Relaxed structures: In2Ga4As5Sb

One point defect at a time was put into In2Ga4As5Sb: As-on-Ga antisite (site 2 of 4); In vacancy (next to 4 As). The perfect cell has 24 atoms. Its lattice was held, and the atoms relaxed.

In2Ga4As5Sb (Pm), relaxed in r2SCAN (our DFT code):
{"group": "Pm", "cell": {"a": 7.241, "b": 4.155, "c": 10.217, "beta": 90.17}, "sites": [["As", "1a", 0.3384, 0, 0.0804], ["As", "1a", 0.6468, 0, 0.429], ["As", "1b", 0.1827, 0.5, 0.3972], ["As", "1b", 0.5107, 0.5, 0.7574], ["As", "1b", 0.8296, 0.5, 0.0812], ["Ga", "1a", 0.0009, 0, 0.0134], ["Ga", "1a", 0.3394, 0, 0.3231], ["Ga", "1a", 0.6507, 0, 0.6708], ["Ga", "1b", 0.5008, 0.5, 0.9998], ["In", "1b", 0.1845, 0.5, 0.6528], ["In", "1b", 0.8272, 0.5, 0.3387], ["Sb", "1a", 0.9882, 0, 0.7563]]}

In2Ga4As5Sb (Pm), relaxed in PBEsol (our DFT code):
{"group": "Pm", "cell": {"a": 7.216, "b": 4.145, "c": 10.189, "beta": 90.13}, "sites": [["As", "1a", 0.3386, 0, 0.0802], ["As", "1a", 0.6468, 0, 0.429], ["As", "1b", 0.1824, 0.5, 0.397], ["As", "1b", 0.5108, 0.5, 0.7574], ["As", "1b", 0.8298, 0.5, 0.0811], ["Ga", "1a", 0.0013, 0, 0.0137], ["Ga", "1a", 0.3393, 0, 0.3231], ["Ga", "1a", 0.6506, 0, 0.6708], ["Ga", "1b", 0.5008, 0.5, 0.9999], ["In", "1b", 0.1844, 0.5, 0.6527], ["In", "1b", 0.8269, 0.5, 0.3387], ["Sb", "1a", 0.9883, 0, 0.7565]]}

In2Ga4As5Sb (Pm), relaxed in GAM (VASP):
{"group": "Pm", "cell": {"a": 7.452, "b": 4.283, "c": 10.509, "beta": 90.13}, "sites": [["As", "1a", 0.3376, 0, 0.081], ["As", "1a", 0.6493, 0, 0.4275], ["As", "1b", 0.1819, 0.5, 0.3996], ["As", "1b", 0.5095, 0.5, 0.7558], ["As", "1b", 0.8296, 0.5, 0.0816], ["Ga", "1a", 0, 0, 0.0124], ["Ga", "1a", 0.3393, 0, 0.3242], ["Ga", "1a", 0.6524, 0, 0.6704], ["Ga", "1b", 0.5004, 0.5, 0.999], ["In", "1b", 0.1829, 0.5, 0.6548], ["In", "1b", 0.8279, 0.5, 0.3381], ["Sb", "1a", 0.9892, 0, 0.7557]]}

In2Ga4As5Sb (Pm), relaxed in r2SCAN+D3(BJ) (our DFT code):
{"group": "Pm", "cell": {"a": 7.205, "b": 4.133, "c": 10.168, "beta": 90.18}, "sites": [["As", "1a", 0.3385, 0, 0.0802], ["As", "1a", 0.6465, 0, 0.4293], ["As", "1b", 0.1827, 0.5, 0.3967], ["As", "1b", 0.5107, 0.5, 0.7577], ["As", "1b", 0.8296, 0.5, 0.0812], ["Ga", "1a", 0.0011, 0, 0.0137], ["Ga", "1a", 0.3395, 0, 0.3228], ["Ga", "1a", 0.6506, 0, 0.671], ["Ga", "1b", 0.5008, 0.5, 0.9999], ["In", "1b", 0.1847, 0.5, 0.6524], ["In", "1b", 0.827, 0.5, 0.3388], ["Sb", "1a", 0.9882, 0, 0.7566]]}

A neutral As-on-Ga antisite (site 2 of 4) in In2Ga4As5Sb (Pm), 24-atom cell, relaxed in r2SCAN (our DFT code):
24
Lattice="0 -8.3106 0 7.2406 -4.1553 0.0107 0.0151 4.1553 10.2169" pbc="T T T"
As 3.605 -6.233 0.028
Ga 7.237 -8.307 0.139
Ga 7.237 -4.159 0.139
As 1.134 -6.233 0.846
As 1.24 -2.078 0.824
As 4.855 -8.419 0.856
As 4.855 -4.046 0.856
Ga 4.807 -8.331 3.325
Ga 4.807 -4.135 3.325
In 1.252 -6.233 3.468
In 1.257 -2.078 3.454
As 5.925 -6.233 4.049
As 5.935 -2.078 4.119
As 2.568 -4.155 4.368
As 2.568 0 4.368
In 5.918 -6.233 6.659
In 5.92 -2.078 6.722
Ga 2.518 -4.183 6.835
Ga 2.518 0.028 6.835
As 3.56 -6.233 7.733
Sb 0.089 -4.143 7.731
As 3.514 -2.078 7.678
Sb 0.089 -0.012 7.731
Ga 3.63 -6.233 10.207

A neutral As-on-Ga antisite (site 2 of 4) in In2Ga4As5Sb (Pm), 24-atom cell, relaxed in PBEsol (our DFT code):
24
Lattice="0 -8.2909 0 7.2162 -4.1455 0.008 0.0113 4.1455 10.1888" pbc="T T T"
As 3.579 -6.218 0.064
Ga 0.001 -4.133 0.122
Ga 0.001 -0.013 0.122
As 4.828 -8.389 0.829
As 4.828 -4.047 0.829
As 1.24 -2.073 0.814
As 1.123 -6.218 0.853
Ga 4.785 -8.307 3.306
Ga 4.785 -4.129 3.306
In 1.259 -2.073 3.438
In 1.254 -6.218 3.482
As 5.909 -6.218 4.015
As 5.909 -2.073 4.094
As 2.562 -4.137 4.369
As 2.562 -0.009 4.369
In 5.899 -6.218 6.615
In 5.898 -2.073 6.696
Ga 2.511 -4.169 6.834
Ga 2.511 0.024 6.834
As 3.554 -6.218 7.699
Sb 0.082 -4.129 7.703
As 3.51 -2.073 7.715
Sb 0.082 -0.016 7.703
Ga 3.603 -6.218 10.159

A neutral As-on-Ga antisite (site 2 of 4) in In2Ga4As5Sb (Pm), 24-atom cell, relaxed in GAM (VASP):
24
Lattice="0 -8.5667 0 7.4521 -4.2834 0.0085 0.012 4.2834 10.5086" pbc="T T T"
As 3.701 -6.425 0.026
Ga 0.007 -4.269 0.117
Ga 0.007 -0.015 0.117
As 1.281 -2.142 0.849
As 4.98 -8.639 0.863
As 1.192 -6.425 0.863
As 4.98 -4.211 0.863
Ga 4.937 -8.573 3.431
Ga 4.937 -4.277 3.431
In 1.29 -2.142 3.545
In 1.288 -6.425 3.572
As 6.107 -6.425 4.19
As 6.104 -2.142 4.229
As 2.622 -4.278 4.49
As 2.622 -0.005 4.49
In 6.107 -6.425 6.867
In 6.107 -2.142 6.906
Ga 2.583 -4.313 7.043
Ga 2.583 0.029 7.043
As 3.677 -6.425 7.936
Sb 0.08 -4.277 7.938
As 3.64 -2.142 7.938
Sb 0.08 -0.006 7.938
Ga 3.731 -6.425 10.484

A neutral As-on-Ga antisite (site 2 of 4) in In2Ga4As5Sb (Pm), 24-atom cell, relaxed in r2SCAN+D3(BJ) (our DFT code):
24
Lattice="0 -8.2653 0 7.2046 -4.1326 0.0115 0.0163 4.1326 10.1682" pbc="T T T"
As 3.583 -6.199 0.039
Ga 7.202 -8.26 0.14
Ga 7.202 -4.138 0.14
As 4.829 -8.374 0.847
As 1.124 -6.199 0.846
As 4.829 -4.024 0.847
As 1.236 -2.066 0.817
Ga 4.782 -8.286 3.305
Ga 4.782 -4.112 3.305
In 1.254 -2.066 3.436
In 1.248 -6.199 3.458
As 5.896 -6.199 4.019
As 5.905 -2.066 4.097
As 2.559 -4.131 4.353
As 2.559 -0.002 4.353
In 5.889 -6.199 6.616
In 5.891 -2.066 6.69
Ga 2.508 -4.159 6.808
Ga 2.508 0.026 6.808
As 3.546 -6.199 7.695
Sb 0.089 -4.118 7.695
As 3.499 -2.066 7.658
Sb 0.089 -0.014 7.695
Ga 3.61 -6.199 10.153

A neutral In vacancy (next to 4 As) in In2Ga4As5Sb (Pm), 24-atom cell, relaxed in r2SCAN (our DFT code):
23
Lattice="0 -8.3106 0 7.2406 -4.1553 0.0107 0.0151 4.1553 10.2169" pbc="T T T"
Ga 3.52 -6.233 0.049
Ga 3.604 -2.078 0.029
Ga 7.231 -8.35 0.236
Ga 7.231 -4.116 0.236
As 4.766 -8.296 0.842
As 4.766 -4.17 0.842
As 1.22 -2.078 0.862
As 1.183 -6.233 1.051
Ga 4.738 -8.337 3.351
Ga 4.738 -4.129 3.351
In 1.341 -2.078 3.529
As 6.042 -2.078 3.944
As 5.945 -6.233 4.033
As 2.459 -4.376 4.298
As 2.459 0.221 4.298
In 5.94 -2.078 6.545
In 5.925 -6.233 6.637
Ga 2.595 -4.162 6.737
Ga 2.595 0.006 6.737
As 3.572 -6.233 7.748
As 3.579 -2.078 7.722
Sb 0.159 -4.164 7.771
Sb 0.159 0.009 7.771

A neutral In vacancy (next to 4 As) in In2Ga4As5Sb (Pm), 24-atom cell, relaxed in PBEsol (our DFT code):
23
Lattice="0 -8.2909 0 7.2162 -4.1455 0.008 0.0113 4.1455 10.1888" pbc="T T T"
Ga 3.593 -2.073 0.032
Ga 3.497 -6.218 0.055
Ga 7.21 -8.345 0.254
Ga 7.21 -4.091 0.254
As 4.747 -8.276 0.844
As 4.747 -4.16 0.844
As 1.212 -2.073 0.863
As 1.186 -6.218 1.134
Ga 4.714 -8.341 3.358
Ga 4.714 -4.096 3.358
In 1.353 -2.073 3.53
As 6.095 -2.073 3.905
As 5.925 -6.218 4.003
As 2.412 -4.423 4.246
As 2.412 0.278 4.246
In 5.912 -2.073 6.507
In 5.906 -6.218 6.604
Ga 2.586 -4.154 6.684
Ga 2.586 0.009 6.684
As 3.55 -6.218 7.721
As 3.551 -2.073 7.692
Sb 0.161 -4.158 7.762
Sb 0.161 0.013 7.762

A neutral In vacancy (next to 4 As) in In2Ga4As5Sb (Pm), 24-atom cell, relaxed in GAM (VASP):
23
Lattice="0 -8.5667 0 7.4521 -4.2834 0.0085 0.012 4.2834 10.5086" pbc="T T T"
Ga 3.651 -6.425 0.045
Ga 3.716 -2.142 0.025
Ga 7.446 -8.597 0.212
Ga 7.446 -4.253 0.212
As 4.918 -8.555 0.869
As 4.918 -4.295 0.869
As 1.257 -2.142 0.873
As 1.218 -6.425 1.021
Ga 4.888 -8.572 3.443
Ga 4.888 -4.278 3.443
In 1.35 -2.142 3.591
As 6.154 -2.142 4.116
As 6.122 -6.425 4.183
As 2.548 -4.454 4.429
As 2.548 0.171 4.429
In 6.121 -2.142 6.783
In 6.093 -6.425 6.854
Ga 2.649 -4.29 6.947
Ga 2.649 0.007 6.947
As 3.686 -2.142 7.937
As 3.676 -6.425 7.954
Sb 0.148 -4.282 7.968
Sb 0.148 -0.001 7.968

A neutral In vacancy (next to 4 As) in In2Ga4As5Sb (Pm), 24-atom cell, relaxed in r2SCAN+D3(BJ) (our DFT code):
23
Lattice="0 -8.2653 0 7.2046 -4.1326 0.0115 0.0163 4.1326 10.1682" pbc="T T T"
Ga 3.586 -2.066 0.033
Ga 3.498 -6.199 0.052
Ga 7.199 -8.312 0.244
Ga 7.199 -4.086 0.244
As 4.742 -8.25 0.837
As 4.742 -4.148 0.837
As 1.213 -2.066 0.86
As 1.181 -6.199 1.081
Ga 4.715 -8.297 3.336
Ga 4.715 -4.101 3.336
In 1.338 -2.066 3.514
As 6.04 -2.066 3.911
As 5.917 -6.199 4.008
As 2.438 -4.374 4.268
As 2.438 0.241 4.268
In 5.909 -2.066 6.501
In 5.891 -6.199 6.6
Ga 2.582 -4.141 6.697
Ga 2.582 0.008 6.697
As 3.548 -6.199 7.716
Sb 0.159 -4.142 7.74
As 3.558 -2.066 7.684
Sb 0.159 0.009 7.74
